Mg2CdNd (Fm-3m)

Mg2CdNd was built from Mg3Nd (Fm-3m) by replacing 33.3% of the Mg by Cd in an ordered pattern.

Structure relaxed by PBEsol in our DFT code. Relaxed separately: the hybrid HSE06 (our DFT code), PBEsol+U (VASP; U = 6 eV on Nd f) and the machine-learned potential MACE-MPA-0.

Computing times, on virtual CPUs of a shared Intel Xeon server
Method | k-points | One run
PBEsol (our DFT code) | 9×9×9 | 69 s on 1 CPU
PBEsol+U (VASP) | 9×9×9 | not given
r2SCAN (our DFT code) | 9×9×9 | 61 s on 1 CPU
HSE06 (our DFT code) | 7×7×7 | 3.3 min on 8 CPUs
HSE12 (our DFT code) | 7×7×7 | 3 min on 8 CPUs
MACE-MPA-0 | n/a | under 1 s on 1 CPU
One run is the wall time to compute the 4-atom cell from scratch, at fixed geometry with those k-points, plus any analysis of its bands, orbitals and charges, which differs between methods.

PBEsol: Without U the 4f levels lie too near the Fermi level. HSE06: An open 4f shell can settle in one of several states, which need not be the lowest. PBEsol+U: An open 4f shell can settle in one of several states. HSE06 tends to make a metal's bands too wide and its moments too large, so a GGA is often nearer to measurement. The density of states is a broadened average over interpolated bands, and can be 20% or more from the value at the Fermi level itself. The spins were started parallel, and another order may lie lower. A review of the runs doubts the density of states and spin moment per atom from PBEsol+U (VASP), HSE06 (our DFT code) and HSE12 (our DFT code), as the run may have ended in a false, metastable or unconverged electronic or spin state.

The crystal is cubic (Fm-3m). Its primitive cell in POSCAR format:
Mg2CdNd
1.0
0 3.6071 3.6071
3.6071 0 3.6071
3.6071 3.6071 0
Cd Mg Nd
1 2 1
Direct
0.5 0.5 0.5
0.25 0.25 0.25
0.75 0.75 0.75
0 0 0

At 0 K, PBEsol+U finds no imaginary vibration at the zone centre.

Property | PBEsol | HSE06 | PBEsol+U | MACE-MPA-0
Formation energy (eV/atom) | −0.149 | n/a | n/a | −0.175
Spin moment per atom (μB) | 0.92 | 0.99 | 1.01 | n/a
Volume per atom (Å³) | 23.47 | 25.52 | 24.58 | 23.90
Bulk modulus (GPa) | n/a | 88 | n/a | 42
Density of states within 0.4 eV of E_F (states/eV per atom) | 1.84 | 1.19 | 1.26 | n/a
Shear modulus (GPa) | n/a | 24 | n/a | 28

It has no band gap in PBEsol, and the states at the Fermi level are mainly Nd f. It has none in HSE06 or HSE12 either. All-electron PBEsol in the program FLEUR disagrees on the density of states within 0.4 eV of E_F, giving 2.56 states/eV per atom. r2SCAN-L in the program VASP has no result, as it failed a test of convergence.